Computed properties of SrMgLiSi2 (P42/mmc)

SrMgLiSi2 was built from SrMgZnSi2 (I-4m2) by rearranging the Mg and Zn atoms into a pattern of space group P42/mmc, then replacing Zn by Li.

How was it computed?
VASP relaxed the cell in PBEsol, with PBE PAW potentials (Li_sv, Mg, Si, Sr_sv), a 520 eV cutoff, Gaussian smearing of 0.1 eV. That geometry also served for the hybrid HSE06 (VASP). A copy was also relaxed with the machine-learned potential PET-OMat-S and LDA (GPAW).

Computing times, on virtual CPUs of a shared Intel Xeon server
Method | k-points | One run
PBEsol (VASP) | 7×7×3 | not given
LDA (GPAW) | 7×7×3 | 76 s on 2 CPUs
TM (VASP) | 7×7×3 | not given
HSE06 (VASP) | 8×8×4 | not given
PET-OMat-S | n/a | under 1 s on 1 CPU
One run is the wall time to compute the 10-atom cell from scratch, at fixed geometry with those k-points, plus any analysis of its bands, orbitals and charges, which differs between methods. HSE06 (VASP) takes its exact exchange from every second k-point along each axis.

HSE06 tends to make a metal's bands too wide and its moments too large, so a GGA is often nearer to measurement. The density of states is a broadened average over interpolated bands, and can be 20% or more from the value at the Fermi level itself.

Where are the atoms?
{"space_group": "P42/mmc (No. 131)", "abc_angstrom": [4.36, 4.36, 11.13], "angles": [90, 90, 90], "sites": [["Mg", "2e", 0, 0, 0.25], ["Li", "2f", 0.5, 0.5, 0.25], ["Si", "4i", 0.5, 0, 0.1056], ["Sr", "2c", 0, 0.5, 0]]}

What does the calculation predict?
Formation energy (eV/atom): PBEsol gives −0.376, PET-OMat-S gives −0.348, LDA gives −0.401
Volume per atom (Å³): PBEsol gives 21.16, PET-OMat-S gives 21.71, LDA gives 20.51
Bulk modulus (GPa): PBEsol gives 50, PET-OMat-S gives 45
Density of states at E_F (states/eV per atom): PBEsol gives 0.24, HSE06 gives 0.17, LDA gives 0.24
Shear modulus (GPa): PBEsol gives 39, PET-OMat-S gives 37
Debye temperature from elasticity (K): PBEsol gives 445, PET-OMat-S gives 437

It has no band gap in PBEsol, and the states at the Fermi level are mainly Si p. It has none in HSE06 either.

What is known of its stability?
At 0 K, PBEsol finds no imaginary vibration at the zone centre.